Relaxed structures: CuZnGa2

Biaxial strain was applied to CuZnGa2 in the (010) plane. Positive strain is tensile. Indices refer to the conventional cell of the ordered crystal (Cmcm). The atoms and the rest of the lattice relaxed, so that the only stress is the imposed one.

CuZnGa2 (Cmcm), relaxed in PBEsol:
{"group": "Cmcm", "cell": {"a": 3.776, "b": 8.638, "c": 7.424}, "sites": [["Cu", "4c", 0, 0.2162, 0.75], ["Ga", "8f", 0, 0.3587, 0.0473], ["Zn", "4c", 0, 0.0692, 0.25]]}

CuZnGa2 (Cmcm), relaxed in HSE06:
{"group": "Cmcm", "cell": {"a": 3.894, "b": 8.696, "c": 7.481}, "sites": [["Cu", "4c", 0, 0.216, 0.75], ["Ga", "8f", 0, 0.357, 0.0499], ["Zn", "4c", 0, 0.0695, 0.25]]}

CuZnGa2 (Cmcm), relaxed in HSE12+SOC:
{"group": "Cmcm", "cell": {"a": 3.897, "b": 8.682, "c": 7.453}, "sites": [["Cu", "4c", 0, 0.2158, 0.75], ["Ga", "8f", 0, 0.3568, 0.0502], ["Zn", "4c", 0, 0.0697, 0.25]]}

CuZnGa2 (Cmcm), -1% biaxial strain in the (010) plane, relaxed in r2SCAN:
{"group": "Cmcm", "cell": {"a": 3.781, "b": 8.675, "c": 7.36}, "sites": [["Cu", "4c", 0, 0.2131, 0.75], ["Ga", "8f", 0, 0.3587, 0.0463], ["Zn", "4c", 0, 0.0712, 0.25]]}

CuZnGa2 (Cmcm), -1% biaxial strain in the (010) plane, relaxed in PBEsol:
{"group": "Cmcm", "cell": {"a": 3.738, "b": 8.702, "c": 7.349}, "sites": [["Cu", "4c", 0, 0.2176, 0.75], ["Ga", "8f", 0, 0.3597, 0.0466], ["Zn", "4c", 0, 0.0672, 0.25]]}

CuZnGa2 (Cmcm), -1% biaxial strain in the (010) plane, relaxed in HSE06:
{"group": "Cmcm", "cell": {"a": 3.854, "b": 8.744, "c": 7.409}, "sites": [["Cu", "4c", 0, 0.2159, 0.75], ["Ga", "8f", 0, 0.3579, 0.049], ["Zn", "4c", 0, 0.0688, 0.25]]}

CuZnGa2 (Cmcm), -1% biaxial strain in the (010) plane, relaxed in HSE12+SOC:
{"group": "Cmcm", "cell": {"a": 3.858, "b": 8.729, "c": 7.381}, "sites": [["Cu", "4c", 0, 0.2158, 0.75], ["Ga", "8f", 0, 0.3577, 0.0495], ["Zn", "4c", 0, 0.069, 0.25]]}

CuZnGa2 (Cmcm), -2% biaxial strain in the (010) plane, relaxed in r2SCAN:
{"group": "Cmcm", "cell": {"a": 3.743, "b": 8.745, "c": 7.285}, "sites": [["Cu", "4c", 0, 0.2151, 0.75], ["Ga", "8f", 0, 0.3597, 0.0459], ["Zn", "4c", 0, 0.0686, 0.25]]}

CuZnGa2 (Cmcm), -2% biaxial strain in the (010) plane, relaxed in PBEsol:
{"group": "Cmcm", "cell": {"a": 3.7, "b": 8.803, "c": 7.275}, "sites": [["Cu", "4c", 0, 0.2214, 0.75], ["Ga", "8f", 0, 0.3611, 0.0466], ["Zn", "4c", 0, 0.0627, 0.25]]}

CuZnGa2 (Cmcm), -2% biaxial strain in the (010) plane, relaxed in HSE06:
{"group": "Cmcm", "cell": {"a": 3.815, "b": 8.861, "c": 7.334}, "sites": [["Cu", "4c", 0, 0.219, 0.75], ["Ga", "8f", 0, 0.3596, 0.0487], ["Zn", "4c", 0, 0.0652, 0.25]]}

CuZnGa2 (Cmcm), -2% biaxial strain in the (010) plane, relaxed in HSE12+SOC:
{"group": "Cmcm", "cell": {"a": 3.819, "b": 8.843, "c": 7.306}, "sites": [["Cu", "4c", 0, 0.2187, 0.75], ["Ga", "8f", 0, 0.3595, 0.049], ["Zn", "4c", 0, 0.0656, 0.25]]}

CuZnGa2 (Cmcm), -3% biaxial strain in the (010) plane, relaxed in r2SCAN:
{"group": "Cmcm", "cell": {"a": 3.705, "b": 8.838, "c": 7.211}, "sites": [["Cu", "4c", 0, 0.2191, 0.75], ["Ga", "8f", 0, 0.361, 0.0461], ["Zn", "4c", 0, 0.0642, 0.25]]}

CuZnGa2 (Cmcm), -3% biaxial strain in the (010) plane, relaxed in PBEsol:
{"group": "Cmcm", "cell": {"a": 3.662, "b": 8.91, "c": 7.201}, "sites": [["Cu", "4c", 0, 0.2241, 0.75], ["Ga", "8f", 0, 0.3623, 0.0462], ["Zn", "4c", 0, 0.0594, 0.25]]}

CuZnGa2 (Cmcm), -3% biaxial strain in the (010) plane, relaxed in HSE06:
{"group": "Cmcm", "cell": {"a": 3.776, "b": 8.929, "c": 7.259}, "sites": [["Cu", "4c", 0, 0.221, 0.75], ["Ga", "8f", 0, 0.3606, 0.0485], ["Zn", "4c", 0, 0.0629, 0.25]]}

CuZnGa2 (Cmcm), -3% biaxial strain in the (010) plane, relaxed in HSE12+SOC:
{"group": "Cmcm", "cell": {"a": 3.78, "b": 8.904, "c": 7.231}, "sites": [["Cu", "4c", 0, 0.2208, 0.75], ["Ga", "8f", 0, 0.3605, 0.049], ["Zn", "4c", 0, 0.0634, 0.25]]}

CuZnGa2 (Cmcm), -3% biaxial strain in the (010) plane, other dimensions held, relaxed in r2SCAN:
{"group": "Cmcm", "cell": {"a": 3.705, "b": 8.621, "c": 7.211}, "sites": [["Cu", "4c", 0, 0.2156, 0.75], ["Ga", "8f", 0, 0.3601, 0.0462], ["Zn", "4c", 0, 0.069, 0.25]]}

CuZnGa2 (Cmcm), -3% biaxial strain in the (010) plane, other dimensions held, relaxed in PBEsol:
{"group": "Cmcm", "cell": {"a": 3.662, "b": 8.638, "c": 7.201}, "sites": [["Cu", "4c", 0, 0.2216, 0.75], ["Ga", "8f", 0, 0.3611, 0.047], ["Zn", "4c", 0, 0.0635, 0.25]]}

CuZnGa2 (Cmcm), -3% biaxial strain in the (010) plane, other dimensions held, relaxed in HSE06:
{"group": "Cmcm", "cell": {"a": 3.776, "b": 8.695, "c": 7.259}, "sites": [["Cu", "4c", 0, 0.2188, 0.75], ["Ga", "8f", 0, 0.3596, 0.0489], ["Zn", "4c", 0, 0.0663, 0.25]]}

CuZnGa2 (Cmcm), -3% biaxial strain in the (010) plane, other dimensions held, relaxed in HSE12+SOC:
{"group": "Cmcm", "cell": {"a": 3.78, "b": 8.682, "c": 7.231}, "sites": [["Cu", "4c", 0, 0.2184, 0.75], ["Ga", "8f", 0, 0.3595, 0.0493], ["Zn", "4c", 0, 0.0668, 0.25]]}
